Relaxed structures: SnGe2SiO8

Biaxial strain was applied to SnGe2SiO8 in the (001) plane. Positive strain is tensile. Indices refer to the conventional cell of the ordered crystal (C2/m). The atoms and the rest of the lattice relaxed, so that the only stress is the imposed one.

SnGe2SiO8 (C2/m), relaxed in MS2 (VASP):
{"group": "C2/m", "cell": {"a": 8.799, "b": 5.875, "c": 4.486, "beta": 91.0}, "sites": [["Ge", "4f", 0.25, 0.25, 0.5], ["O", "4i", 0.1464, 0.5, 0.6567], ["O", "4i", 0.1557, 0, 0.716], ["O", "8j", 0.0976, 0.2207, 0.1919], ["Si", "2a", 0, 0, 0], ["Sn", "2b", 0, 0.5, 0]]}

SnGe2SiO8 (C2/m), -1% biaxial strain in the (001) plane, relaxed in r2SCAN (VASP):
{"group": "C2/m", "cell": {"a": 8.694, "b": 5.793, "c": 4.517, "beta": 90.97}, "sites": [["Ge", "4f", 0.25, 0.25, 0.5], ["O", "4i", 0.1455, 0.5, 0.6539], ["O", "4i", 0.1538, 0, 0.7114], ["O", "8j", 0.1004, 0.2208, 0.1899], ["Si", "2a", 0, 0, 0], ["Sn", "2b", 0, 0.5, 0]]}

SnGe2SiO8 (C2/m), -1% biaxial strain in the (001) plane, relaxed in PBEsol (VASP):
{"group": "C2/m", "cell": {"a": 8.706, "b": 5.811, "c": 4.532, "beta": 90.9}, "sites": [["Ge", "4f", 0.25, 0.25, 0.5], ["O", "4i", 0.1448, 0.5, 0.6522], ["O", "4i", 0.1537, 0, 0.711], ["O", "8j", 0.1006, 0.2208, 0.189], ["Si", "2a", 0, 0, 0], ["Sn", "2b", 0, 0.5, 0]]}

SnGe2SiO8 (C2/m), -1% biaxial strain in the (001) plane, relaxed in MS2 (VASP):
{"group": "C2/m", "cell": {"a": 8.716, "b": 5.817, "c": 4.534, "beta": 90.94}, "sites": [["Ge", "4f", 0.25, 0.25, 0.5], ["O", "4i", 0.144, 0.5, 0.6535], ["O", "4i", 0.154, 0, 0.7122], ["O", "8j", 0.0998, 0.2205, 0.1882], ["Si", "2a", 0, 0, 0], ["Sn", "2b", 0, 0.5, 0]]}

SnGe2SiO8 (C2/m), -0.5% biaxial strain in the (001) plane, relaxed in r2SCAN (VASP):
{"group": "C2/m", "cell": {"a": 8.738, "b": 5.823, "c": 4.494, "beta": 91.01}, "sites": [["Ge", "4f", 0.25, 0.25, 0.5], ["O", "4i", 0.1467, 0.5, 0.6555], ["O", "4i", 0.1547, 0, 0.7134], ["O", "8j", 0.0992, 0.2209, 0.1918], ["Si", "2a", 0, 0, 0], ["Sn", "2b", 0, 0.5, 0]]}

SnGe2SiO8 (C2/m), -0.5% biaxial strain in the (001) plane, relaxed in PBEsol (VASP):
{"group": "C2/m", "cell": {"a": 8.75, "b": 5.841, "c": 4.508, "beta": 90.94}, "sites": [["Ge", "4f", 0.25, 0.25, 0.5], ["O", "4i", 0.1461, 0.5, 0.6539], ["O", "4i", 0.1547, 0, 0.7132], ["O", "8j", 0.0994, 0.2209, 0.1911], ["Si", "2a", 0, 0, 0], ["Sn", "2b", 0, 0.5, 0]]}

SnGe2SiO8 (C2/m), -0.5% biaxial strain in the (001) plane, relaxed in MS2 (VASP):
{"group": "C2/m", "cell": {"a": 8.76, "b": 5.846, "c": 4.509, "beta": 90.98}, "sites": [["Ge", "4f", 0.25, 0.25, 0.5], ["O", "4i", 0.1453, 0.5, 0.6552], ["O", "4i", 0.1549, 0, 0.7143], ["O", "8j", 0.0986, 0.2206, 0.1902], ["Si", "2a", 0, 0, 0], ["Sn", "2b", 0, 0.5, 0]]}

SnGe2SiO8 (C2/m), +0.5% biaxial strain in the (001) plane, relaxed in r2SCAN (VASP):
{"group": "C2/m", "cell": {"a": 8.826, "b": 5.881, "c": 4.448, "beta": 91.07}, "sites": [["Ge", "4f", 0.25, 0.25, 0.5], ["O", "4i", 0.149, 0.5, 0.6586], ["O", "4i", 0.1561, 0, 0.7169], ["O", "8j", 0.0973, 0.2213, 0.1952], ["Si", "2a", 0, 0, 0], ["Sn", "2b", 0, 0.5, 0]]}

SnGe2SiO8 (C2/m), +0.5% biaxial strain in the (001) plane, relaxed in PBEsol (VASP):
{"group": "C2/m", "cell": {"a": 8.838, "b": 5.899, "c": 4.459, "beta": 91.01}, "sites": [["Ge", "4f", 0.25, 0.25, 0.5], ["O", "4i", 0.1484, 0.5, 0.6571], ["O", "4i", 0.1563, 0, 0.7171], ["O", "8j", 0.0973, 0.2212, 0.1948], ["Si", "2a", 0, 0, 0], ["Sn", "2b", 0, 0.5, 0]]}

SnGe2SiO8 (C2/m), +0.5% biaxial strain in the (001) plane, relaxed in MS2 (VASP):
{"group": "C2/m", "cell": {"a": 8.848, "b": 5.905, "c": 4.461, "beta": 91.03}, "sites": [["Ge", "4f", 0.25, 0.25, 0.5], ["O", "4i", 0.1477, 0.5, 0.6584], ["O", "4i", 0.1565, 0, 0.7179], ["O", "8j", 0.0965, 0.2209, 0.1937], ["Si", "2a", 0, 0, 0], ["Sn", "2b", 0, 0.5, 0]]}

SnGe2SiO8 (C2/m), +1% biaxial strain in the (001) plane, relaxed in r2SCAN (VASP):
{"group": "C2/m", "cell": {"a": 8.87, "b": 5.91, "c": 4.425, "beta": 91.1}, "sites": [["Ge", "4f", 0.25, 0.25, 0.5], ["O", "4i", 0.15, 0.5, 0.66], ["O", "4i", 0.1566, 0, 0.7185], ["O", "8j", 0.0965, 0.2214, 0.1966], ["Si", "2a", 0, 0, 0], ["Sn", "2b", 0, 0.5, 0]]}

SnGe2SiO8 (C2/m), +1% biaxial strain in the (001) plane, relaxed in PBEsol (VASP):
{"group": "C2/m", "cell": {"a": 8.882, "b": 5.929, "c": 4.435, "beta": 91.04}, "sites": [["Ge", "4f", 0.25, 0.25, 0.5], ["O", "4i", 0.1495, 0.5, 0.6586], ["O", "4i", 0.1569, 0, 0.7187], ["O", "8j", 0.0964, 0.2214, 0.1964], ["Si", "2a", 0, 0, 0], ["Sn", "2b", 0, 0.5, 0]]}

SnGe2SiO8 (C2/m), +1% biaxial strain in the (001) plane, relaxed in MS2 (VASP):
{"group": "C2/m", "cell": {"a": 8.892, "b": 5.934, "c": 4.437, "beta": 91.05}, "sites": [["Ge", "4f", 0.25, 0.25, 0.5], ["O", "4i", 0.1488, 0.5, 0.6598], ["O", "4i", 0.157, 0, 0.7194], ["O", "8j", 0.0957, 0.2211, 0.1952], ["Si", "2a", 0, 0, 0], ["Sn", "2b", 0, 0.5, 0]]}

SnGe2SiO8 (C2/m), +1% biaxial strain in the (001) plane, other dimensions held, relaxed in r2SCAN (VASP):
{"group": "C2/m", "cell": {"a": 8.87, "b": 5.91, "c": 4.47, "beta": 91.05}, "sites": [["Ge", "4f", 0.25, 0.25, 0.5], ["O", "4i", 0.1494, 0.5, 0.659], ["O", "4i", 0.1563, 0, 0.7163], ["O", "8j", 0.097, 0.2214, 0.1947], ["Si", "2a", 0, 0, 0], ["Sn", "2b", 0, 0.5, 0]]}

SnGe2SiO8 (C2/m), +1% biaxial strain in the (001) plane, other dimensions held, relaxed in PBEsol (VASP):
{"group": "C2/m", "cell": {"a": 8.882, "b": 5.929, "c": 4.484, "beta": 90.99}, "sites": [["Ge", "4f", 0.25, 0.25, 0.5], ["O", "4i", 0.1489, 0.5, 0.6575], ["O", "4i", 0.1565, 0, 0.7164], ["O", "8j", 0.0969, 0.2213, 0.1943], ["Si", "2a", 0, 0, 0], ["Sn", "2b", 0, 0.5, 0]]}

SnGe2SiO8 (C2/m), +1% biaxial strain in the (001) plane, other dimensions held, relaxed in MS2 (VASP):
{"group": "C2/m", "cell": {"a": 8.892, "b": 5.934, "c": 4.485, "beta": 91.03}, "sites": [["Ge", "4f", 0.25, 0.25, 0.5], ["O", "4i", 0.1481, 0.5, 0.6587], ["O", "4i", 0.1566, 0, 0.717], ["O", "8j", 0.0963, 0.221, 0.1932], ["Si", "2a", 0, 0, 0], ["Sn", "2b", 0, 0.5, 0]]}
